Trigonal LiYHfZr from first principles

The starting structure is that of HfZr (P-6m2), with 1/2 of the Hf replaced by Y and 1/2 of the Zr replaced by Li in one ordered arrangement.

Method
The geometry is from PBEsol (VASP, 520 eV cutoff) under symmetry constraints. Values from the machine-learned potential PET-OMat-S follow a separate relaxation.

Computing times, on virtual CPUs of a shared server
Method | k-points | One run
PBEsol (VASP) | 14×14×4 | 1.7 min on 1 CPU
rSCAN (VASP) | 14×14×4 | 2 min on 4 CPUs
PET-OMat-S | n/a | under 1 s on 1 CPU
One run is the wall time to compute the 4-atom cell from scratch, at fixed geometry with those k-points, plus any analysis of its bands, orbitals and charges, which differs between methods.

The density of states is a broadened average over interpolated bands, and can be 20% or more from the value at the Fermi level itself. The k-mesh alone can make changes of about 3% in the density of states, so its trend here is hardly resolved.

Properties
Property | PBEsol | PET-OMat-S
Formation energy (eV/atom) | 0.176 | 0.175
Bulk modulus (GPa) | n/a | 41
Density of states within 0.4 eV of E_F (states/eV per atom) | 1.09 | n/a

Stability
At 0 K, PBEsol finds no imaginary vibration at the zone centre. In PBEsol it is unstable against its elements.

Structure
data_LiYHfZr
_symmetry_space_group_name_H-M 'P3m1'
_symmetry_Int_Tables_number 156
_cell_length_a 3.22
_cell_length_b 3.22
_cell_length_c 10.598
_cell_angle_alpha 90
_cell_angle_beta 90
_cell_angle_gamma 120
loop_
_atom_site_label
_atom_site_fract_x
_atom_site_fract_y
_atom_site_fract_z
Li1 0.3333 0.6667 0.0157
Y1 0 0 0.7424
Zr1 0.3333 0.6667 0.484
Hf1 0 0 0.2578